Relaxed structures: NiSi

Films of NiSi with (110) faces were cut to different thicknesses. Each has the bulk's composition, and bare surfaces. The in-plane lattice was held at the bulk's, and all atoms relaxed.

The (110) surface of NiSi (Pmmn), 4.4 Å film, relaxed in PBEsol (VASP):
8
Lattice="4.678 0 0 0 4.4087 0 0 0 15.1935" pbc="T T F"
Si 0.744 0.334 6.503
Ni 3.09 0.334 6.533
Ni 1.588 2.538 6.533
Si 3.934 2.538 6.503
Ni 1.588 0.334 8.661
Si 3.934 0.334 8.691
Si 0.744 2.538 8.691
Ni 3.09 2.538 8.661

The (110) surface of NiSi (Pmmn), 4.4 Å film, relaxed in LDA (CP2K):
8
Lattice="4.62 0 0 0 4.3697 0 0 0 15.1935" pbc="T T F"
Si 0.734 0.331 6.492
Si 3.886 2.516 6.492
Ni 3.048 0.331 6.559
Ni 1.572 2.516 6.559
Ni 1.572 0.331 8.635
Ni 3.048 2.516 8.635
Si 3.886 0.331 8.702
Si 0.734 2.516 8.702

The (110) surface of NiSi (Pmmn), 6.6 Å film, relaxed in PBEsol (VASP):
12
Lattice="4.678 0 0 0 4.4087 0 0 0 17.3869" pbc="T T F"
Si 0.745 0.437 6.459
Si 3.933 2.642 6.459
Ni 3.08 0.437 6.569
Ni 1.597 2.642 6.569
Ni 1.577 0.445 8.693
Si 3.946 0.445 8.693
Si 0.732 2.649 8.693
Ni 3.101 2.649 8.693
Ni 3.08 0.453 10.818
Ni 1.597 2.657 10.818
Si 0.745 0.453 10.928
Si 3.933 2.657 10.928

The (110) surface of NiSi (Pmmn), 6.6 Å film, relaxed in LDA (CP2K):
12
Lattice="4.62 0 0 0 4.3697 0 0 0 17.3869" pbc="T T F"
Si 0.74 0.437 6.466
Si 3.88 2.622 6.466
Ni 3.038 0.437 6.597
Ni 1.582 2.622 6.597
Ni 1.558 0.441 8.693
Si 3.893 0.441 8.693
Si 0.727 2.626 8.693
Ni 3.062 2.626 8.693
Ni 3.038 0.445 10.79
Ni 1.582 2.63 10.79
Si 0.74 0.445 10.921
Si 3.88 2.63 10.921

The (110) surface of NiSi (Pmmn), 8.8 Å film, relaxed in PBEsol (VASP):
16
Lattice="4.678 0 0 0 4.4087 0 0 0 19.5804" pbc="T T F"
Si 0.75 0.474 6.447
Si 3.928 2.678 6.447
Ni 3.075 0.476 6.554
Ni 1.603 2.681 6.554
Ni 1.586 0.476 8.729
Si 3.947 0.483 8.655
Si 0.731 2.687 8.655
Ni 3.092 2.68 8.729
Si 0.731 0.63 10.925
Ni 3.092 0.637 10.851
Ni 1.586 2.841 10.851
Si 3.947 2.835 10.925
Ni 1.603 0.636 13.026
Ni 3.075 2.841 13.026
Si 3.928 0.639 13.134
Si 0.75 2.843 13.134

The (110) surface of NiSi (Pmmn), 8.8 Å film, relaxed in LDA (CP2K):
16
Lattice="4.62 0 0 0 4.3697 0 0 0 19.5804" pbc="T T F"
Si 0.744 0.391 6.469
Si 3.876 2.575 6.469
Ni 3.033 0.393 6.594
Ni 1.587 2.578 6.594
Ni 1.569 0.42 8.742
Si 3.892 0.431 8.671
Si 0.728 2.615 8.671
Ni 3.051 2.605 8.742
Ni 3.051 0.682 10.838
Ni 1.569 2.867 10.838
Si 0.728 0.672 10.909
Si 3.892 2.857 10.909
Ni 1.587 0.71 12.987
Ni 3.033 2.895 12.987
Si 3.876 0.712 13.111
Si 0.744 2.897 13.111

The (110) surface of NiSi (Pmmn), 11.0 Å film, relaxed in PBEsol (VASP):
20
Lattice="4.678 0 0 0 4.4087 0 0 0 21.7739" pbc="T T F"
Si 0.751 0.415 6.438
Si 3.927 2.62 6.438
Ni 3.078 0.417 6.552
Ni 1.6 2.621 6.552
Ni 1.591 0.467 8.721
Si 3.942 0.471 8.658
Si 0.736 2.675 8.658
Ni 3.087 2.671 8.721
Si 0.733 0.668 10.887
Ni 3.079 0.668 10.887
Ni 1.599 2.872 10.887
Si 3.945 2.872 10.887
Ni 1.591 0.868 13.053
Si 3.942 0.864 13.116
Si 0.736 3.069 13.116
Ni 3.087 3.072 13.053
Ni 3.078 0.919 15.222
Ni 1.6 3.123 15.222
Si 0.751 0.92 15.336
Si 3.927 3.124 15.336

The (110) surface of NiSi (Pmmn), 11.0 Å film, relaxed in LDA (CP2K):
20
Lattice="4.62 0 0 0 4.3697 0 0 0 21.7739" pbc="T T F"
Si 0.745 0.42 6.465
Si 3.875 2.605 6.465
Ni 3.035 0.421 6.601
Ni 1.585 2.605 6.601
Ni 1.573 0.466 8.742
Si 3.889 0.471 8.681
Si 0.731 2.656 8.681
Ni 3.047 2.651 8.742
Si 0.729 0.662 10.887
Ni 3.038 0.662 10.887
Ni 1.582 2.847 10.887
Si 3.891 2.847 10.887
Ni 1.573 0.857 13.032
Ni 3.047 3.042 13.032
Si 3.889 0.852 13.093
Si 0.731 3.037 13.093
Ni 3.035 0.903 15.173
Ni 1.585 3.088 15.173
Si 0.745 0.903 15.309
Si 3.875 3.088 15.309
